Relaxed structures: GaP

Films of GaP with (10-10) faces were cut to different thicknesses. Each has the bulk's composition, and bare surfaces. The in-plane lattice was held at the bulk's, and all atoms relaxed.

The (10-10) surface of GaP (P63mc), 6.6 Å film, relaxed in LDA (VASP):
8
Lattice="3.8011 0 0 0 6.2704 0 0 0 17.3906" pbc="T T F"
P 1.901 3.906 6.282
Ga 1.901 6.028 7
Ga 0 3.279 7.479
P 0 0.895 7.617
P 0 4.03 9.773
Ga 0 0.144 9.912
Ga 1.901 2.893 10.391
P 1.901 0.77 11.109

The (10-10) surface of GaP (P63mc), 9.9 Å film, relaxed in LDA (VASP):
12
Lattice="3.8011 0 0 0 6.2704 0 0 0 20.6835" pbc="T T F"
P 1.901 3.866 6.294
Ga 1.901 5.989 6.986
Ga 0 3.264 7.508
P 0 0.877 7.592
Ga 0 0.055 9.832
P 0 3.976 9.762
P 1.901 0.841 10.922
Ga 1.901 3.19 10.852
P 1.901 4.012 13.091
Ga 1.901 0.129 13.175
Ga 0 2.854 13.698
P 0 0.731 14.39

The (10-10) surface of GaP (P63mc), 13.2 Å film, relaxed in LDA (VASP):
16
Lattice="3.8011 0 0 0 6.2704 0 0 0 23.9764" pbc="T T F"
P 1.901 3.85 6.295
Ga 1.901 5.973 6.983
Ga 0 3.254 7.514
P 0 0.863 7.59
Ga 0 0.028 9.822
P 0 3.955 9.768
P 1.901 0.838 10.901
Ga 1.901 3.186 10.873
Ga 1.901 0.051 13.104
P 1.901 3.973 13.076
P 0 0.82 14.208
Ga 0 3.163 14.154
P 0 3.998 16.387
Ga 0 0.119 16.462
Ga 1.901 2.838 16.993
P 1.901 0.715 17.681
